LiZnSn2 (P-3m1)

LiZnSn2 was modelled from LiCuSn2 (P-3m1; itself made from SnCu by substitution) by replacing Cu by Zn.

The geometry is from PBE (VASP, 520 eV cutoff) under symmetry constraints. Single-point runs followed with LAK (VASP). Values from the machine-learned potential MACE-MPA-0 follow a separate relaxation.

Computing times, on virtual CPUs of a shared server
Method | k-points | One run
PBE (VASP) | 11×11×7 | 1.9 min on 1 CPU
LAK (VASP) | 11×11×7 | 6.7 min on 4 CPUs
MACE-MPA-0 | n/a | under 1 s on 1 CPU
One run is the wall time to compute the 4-atom cell from scratch, at fixed geometry with those k-points, plus any analysis of its bands, orbitals and charges, which differs between methods.

A machine-learned potential finds that this structure, once disturbed, distorts and gains at least 19 meV per atom. The density of states is a broadened average over interpolated bands, and can be 20% or more from the value at the Fermi level itself. The Fermi velocity is from interpolated bands, which at times puts it 10 to 20% too low.

The crystal is trigonal (P-3m1). Its primitive cell in JSON:
{"lattice_angstrom": [[4.3507, 0.0, 0.0], [-2.1754, 3.7678, 0.0], [0.0, 0.0, 5.5509]], "species": ["Li", "Zn", "Sn", "Sn"], "fractional": [[0.0, 0.0, 0.0], [0.0, 0.0, 0.5], [0.3333, 0.6667, 0.2799], [0.6667, 0.3333, 0.7201]]}

At 0 K, local-orbital PBEsol in the program CP2K finds no imaginary vibration at the zone centre, though MACE-MPA-0 finds almost no stiffness against one strain.

Property | PBE | MACE-MPA-0 | LAK
Formation energy (eV/atom) | −0.080 | −0.074 | n/a
Volume per atom (Å³) | 22.75 | 22.14 | n/a
Density of states at E_F (states/eV per atom) | 0.35 | n/a | 0.29
Highest phonon at Γ (cm⁻¹) | n/a | 370 | n/a
Mean Fermi velocity (10⁵ m/s) | 8.8 | n/a | 10.1

It has no band gap in PBE, and the states at the Fermi level are mainly Sn p.